Computed properties of Ta3NbSi2Ge2 (Fmm2)

This crystal was modelled from Ta2SiGe (Pmm2; itself made from TiSi by substitution) by replacing 25% of the Ta by Nb in an ordered pattern.

Our DFT code relaxed the cell in r2SCAN, with our DFT code's soft PAW datasets, plane waves to 500 eV, Gaussian smearing of 0.1 eV. That geometry also served for LDA (VASP). A copy was also relaxed with PBEsol (our DFT code) and the machine-learned potential PET-OMAD-S.

Computing times, on virtual CPUs of a shared Intel Xeon (Granite Rapids) server
Method | k-points | One run
r2SCAN (our DFT code) | 8×8×8 | 3.2 min on 2 CPUs
r2SCAN (VASP) | 8×8×8 | not given
PBEsol (our DFT code) | 8×8×8 | 2.2 min on 1 CPU
LDA (VASP) | 8×8×8 | not given
TPSS (VASP) | 8×8×8 | not given
PET-OMAD-S | n/a | under 1 s on 1 CPU
One run is the wall time to compute the 8-atom cell from scratch, at fixed geometry with those k-points, plus any analysis of its bands, orbitals and charges, which differs between methods.

The density of states is a broadened average over interpolated bands, and can be 20% or more from the value at the Fermi level itself.

data_Ta3NbSi2Ge2
_symmetry_space_group_name_H-M 'Fmm2'
_symmetry_Int_Tables_number 42
_cell_length_a 6.542
_cell_length_b 8.035
_cell_length_c 9.968
_cell_angle_alpha 90
_cell_angle_beta 90
_cell_angle_gamma 90
loop_
_atom_site_label
_atom_site_fract_x
_atom_site_fract_y
_atom_site_fract_z
Si1 0.25 0.25 0.0614
Ge1 0 0.2506 0.3104
Nb1 0 0 0.4913
Ta1 0 0 0.9922
Ta2 0.2494 0 0.238

At 0 K, PET-OMAD-S finds it unstable, with imaginary vibration in a supercell of 64 atoms (down to 35i cm⁻¹).

Formation energy (eV/atom): r2SCAN gives −0.212, PBEsol gives −0.295, PET-OMAD-S gives −0.301
Volume per atom (Å³): r2SCAN gives 16.37, PBEsol gives 16.10, PET-OMAD-S gives 16.10
Bulk modulus (GPa): PET-OMAD-S gives 171
Density of states within 0.4 eV of E_F (states/eV per atom): r2SCAN gives 0.38, PBEsol gives 0.40, LDA gives 0.43

It has no band gap in r2SCAN, and the states at the Fermi level are mainly Ta d and Nb d.